Relaxed structures: Au3Cd

Films of Au3Cd with (111) faces were cut to different thicknesses. Each has the bulk's composition, and bare surfaces. The in-plane lattice was held at the bulk's, and all atoms relaxed.

Au3Cd (Pm-3m), relaxed in PBE (VASP):
{"group": "Pm-3m", "cell": {"a": 4.204}, "sites": [["Au", "3c", 0, 0.5, 0.5], ["Cd", "1a", 0, 0, 0]]}

The (111) surface of Au3Cd (Pm-3m), 4.9 Å film, relaxed in PBE (VASP) (doubtful):
8
Lattice="5.9452 0 0 -2.9726 5.1487 0 0 0 15.4271" pbc="T T F"
Cd 2.973 1.716 6.391
Au 0 1.735 6.518
Au -1.47 4.281 6.518
Au 1.47 4.281 6.518
Au 1.502 0.867 8.909
Au 4.443 0.867 8.909
Au 2.973 3.414 8.909
Cd 0 3.432 9.036

The (111) surface of Au3Cd (Pm-3m), 7.3 Å film, relaxed in PBE (VASP):
12
Lattice="5.9452 0 0 -2.9726 5.1487 0 0 0 17.8542" pbc="T T F"
Cd 2.973 1.716 6.322
Au 0 1.721 6.465
Au -1.482 4.288 6.465
Au 1.482 4.288 6.465
Au 1.486 0.858 8.927
Au 4.459 0.858 8.927
Cd 0 3.432 8.927
Au 2.973 3.432 8.927
Au -1.482 2.577 11.389
Au 1.482 2.577 11.389
Au 0 5.144 11.389
Cd 0 0 11.532

The (111) surface of Au3Cd (Pm-3m), 9.7 Å film, relaxed in PBE (VASP):
16
Lattice="5.9452 0 0 -2.9726 5.1487 0 0 0 20.2813" pbc="T T F"
Cd 2.973 1.716 6.305
Au 0 1.713 6.503
Au -1.489 4.292 6.503
Au 1.489 4.292 6.503
Au 1.492 0.861 8.94
Au 4.453 0.861 8.94
Cd 0 3.432 8.903
Au 2.973 3.426 8.94
Au 2.973 0.007 11.341
Au 1.492 2.571 11.341
Au 4.453 2.571 11.341
Cd 0 0 11.379
Au 0 1.719 13.778
Au -1.484 4.289 13.778
Au 1.484 4.289 13.778
Cd 2.973 1.716 13.976
